Relaxed structures: Ni2Ge

Biaxial strain was applied to Ni2Ge in the (100) plane. Positive strain is tensile. The atoms and the rest of the lattice relaxed, so that the only stress is the imposed one.

Ni2Ge (Pnma), relaxed in WC (SIESTA):
{"group": "Pnma", "cell": {"a": 5.079, "b": 3.804, "c": 7.226}, "sites": [["Ge", "4c", 0.2084, 0.75, 0.112], ["Ni", "4c", 0.0456, 0.75, 0.7889], ["Ni", "4c", 0.1729, 0.75, 0.4387]]}

Ni2Ge (Pnma), -1% biaxial strain in the (100) plane, relaxed in PBE (GPAW):
{"group": "Pnma", "cell": {"a": 5.23, "b": 3.793, "c": 7.205}, "sites": [["Ge", "4c", 0.215, 0.75, 0.1131], ["Ni", "4c", 0.0428, 0.75, 0.7939], ["Ni", "4c", 0.1675, 0.75, 0.4385]]}

Ni2Ge (Pnma), -1% biaxial strain in the (100) plane, relaxed in WC (SIESTA):
{"group": "Pnma", "cell": {"a": 5.145, "b": 3.767, "c": 7.154}, "sites": [["Ge", "4c", 0.2106, 0.75, 0.1118], ["Ni", "4c", 0.045, 0.75, 0.7905], ["Ni", "4c", 0.1691, 0.75, 0.4381]]}

Ni2Ge (Pnma), -2% biaxial strain in the (100) plane, relaxed in PBE (GPAW):
{"group": "Pnma", "cell": {"a": 5.313, "b": 3.755, "c": 7.132}, "sites": [["Ge", "4c", 0.2183, 0.75, 0.1133], ["Ni", "4c", 0.0423, 0.75, 0.7957], ["Ni", "4c", 0.1637, 0.75, 0.4379]]}

Ni2Ge (Pnma), -2% biaxial strain in the (100) plane, relaxed in WC (SIESTA):
{"group": "Pnma", "cell": {"a": 5.22, "b": 3.729, "c": 7.082}, "sites": [["Ge", "4c", 0.2124, 0.75, 0.1113], ["Ni", "4c", 0.0449, 0.75, 0.7919], ["Ni", "4c", 0.1639, 0.75, 0.4369]]}

Ni2Ge (Pnma), -3% biaxial strain in the (100) plane, relaxed in PBE (GPAW):
{"group": "Pnma", "cell": {"a": 5.442, "b": 3.717, "c": 7.06}, "sites": [["Ge", "4c", 0.2241, 0.75, 0.1156], ["Ni", "4c", 0.0423, 0.75, 0.8008], ["Ni", "4c", 0.1574, 0.75, 0.4384]]}

Ni2Ge (Pnma), -3% biaxial strain in the (100) plane, relaxed in WC (SIESTA):
{"group": "Pnma", "cell": {"a": 5.317, "b": 3.691, "c": 7.01}, "sites": [["Ge", "4c", 0.2169, 0.75, 0.1122], ["Ni", "4c", 0.0449, 0.75, 0.7943], ["Ni", "4c", 0.1597, 0.75, 0.4365]]}

Ni2Ge (Pnma), -3% biaxial strain in the (100) plane, other dimensions held, relaxed in PBE (GPAW):
{"group": "Pnma", "cell": {"a": 5.156, "b": 3.717, "c": 7.06}, "sites": [["Ge", "4c", 0.2115, 0.75, 0.1112], ["Ni", "4c", 0.0441, 0.75, 0.7906], ["Ni", "4c", 0.1668, 0.75, 0.4372]]}

Ni2Ge (Pnma), -3% biaxial strain in the (100) plane, other dimensions held, relaxed in WC (SIESTA):
{"group": "Pnma", "cell": {"a": 5.076, "b": 3.691, "c": 7.01}, "sites": [["Ge", "4c", 0.2081, 0.75, 0.1101], ["Ni", "4c", 0.046, 0.75, 0.7878], ["Ni", "4c", 0.1682, 0.75, 0.4366]]}
